Relaxed structures: InNi4Ga3

A uniaxial stress strained InNi4Ga3 along [11-20]. Positive strain is tensile. Indices refer to the conventional cell of the ordered crystal (R-3m). On the cubic axes of the simpler crystal in which In and Ga aren't told apart, [11-20] is of the type <110>. The atoms and the rest of the lattice relaxed, so that the only stress is the imposed one.

InNi4Ga3 (R-3m), +1.5% uniaxial strain along [11-20], relaxed in r2SCAN (VASP):
{"group": "C2/m", "cell": {"a": 7.076, "b": 4.176, "c": 7.325, "beta": 107.67}, "sites": [["Ga", "2d", 0, 0.5, 0.5], ["Ga", "4i", 0.2494, 0, 0.7437], ["In", "2a", 0, 0, 0], ["Ni", "4i", 0.1151, 0.5, 0.8407], ["Ni", "4i", 0.1258, 0, 0.3849]]}

InNi4Ga3 (R-3m), +1.5% uniaxial strain along [11-20], relaxed in PBEsol (VASP):
{"group": "C2/m", "cell": {"a": 7.062, "b": 4.167, "c": 7.292, "beta": 107.74}, "sites": [["Ga", "2d", 0, 0.5, 0.5], ["Ga", "4i", 0.2494, 0, 0.7445], ["In", "2a", 0, 0, 0], ["Ni", "4i", 0.1156, 0.5, 0.8427], ["Ni", "4i", 0.1261, 0, 0.385]]}

InNi4Ga3 (R-3m), +3% uniaxial strain along [11-20], relaxed in r2SCAN (VASP):
{"group": "C2/m", "cell": {"a": 7.047, "b": 4.237, "c": 7.247, "beta": 107.14}, "sites": [["Ga", "2d", 0, 0.5, 0.5], ["Ga", "4i", 0.25, 0, 0.7452], ["In", "2a", 0, 0, 0], ["Ni", "4i", 0.1159, 0.5, 0.8437], ["Ni", "4i", 0.1254, 0, 0.3859]]}

InNi4Ga3 (R-3m), +3% uniaxial strain along [11-20], relaxed in PBEsol (VASP):
{"group": "C2/m", "cell": {"a": 7.03, "b": 4.228, "c": 7.217, "beta": 107.16}, "sites": [["Ga", "2d", 0, 0.5, 0.5], ["Ga", "4i", 0.25, 0, 0.7456], ["In", "2a", 0, 0, 0], ["Ni", "4i", 0.1163, 0.5, 0.8452], ["Ni", "4i", 0.1256, 0, 0.3856]]}

InNi4Ga3 (R-3m), +4.5% uniaxial strain along [11-20], relaxed in r2SCAN (VASP):
{"group": "C2/m", "cell": {"a": 7.027, "b": 4.299, "c": 7.178, "beta": 106.89}, "sites": [["Ga", "2d", 0, 0.5, 0.5], ["Ga", "4i", 0.25, 0, 0.7465], ["In", "2a", 0, 0, 0], ["Ni", "4i", 0.1158, 0.5, 0.8471], ["Ni", "4i", 0.126, 0, 0.3868]]}

InNi4Ga3 (R-3m), +4.5% uniaxial strain along [11-20], relaxed in PBEsol (VASP):
{"group": "C2/m", "cell": {"a": 7.008, "b": 4.29, "c": 7.148, "beta": 106.84}, "sites": [["Ga", "2d", 0, 0.5, 0.5], ["Ga", "4i", 0.2499, 0.5, 0.2532], ["In", "2a", 0, 0, 0], ["Ni", "4i", 0.1163, 0.5, 0.8486], ["Ni", "4i", 0.1259, 0, 0.3866]]}

InNi4Ga3 (R-3m), +4.5% uniaxial strain along [11-20], other dimensions held, relaxed in r2SCAN (VASP):
{"group": "C2/m", "cell": {"a": 7.126, "b": 4.299, "c": 7.407, "beta": 108.7}, "sites": [["Ga", "2d", 0, 0.5, 0.5], ["Ga", "4i", 0.2479, 0, 0.744], ["In", "2a", 0, 0, 0], ["Ni", "4i", 0.1125, 0.5, 0.8399], ["Ni", "4i", 0.1259, 0, 0.3855]]}

InNi4Ga3 (R-3m), +4.5% uniaxial strain along [11-20], other dimensions held, relaxed in PBEsol (VASP):
{"group": "C2/m", "cell": {"a": 7.11, "b": 4.29, "c": 7.375, "beta": 108.74}, "sites": [["Ga", "2d", 0, 0.5, 0.5], ["Ga", "4i", 0.2477, 0, 0.7446], ["In", "2a", 0, 0, 0], ["Ni", "4i", 0.1128, 0.5, 0.8418], ["Ni", "4i", 0.1262, 0, 0.3856]]}
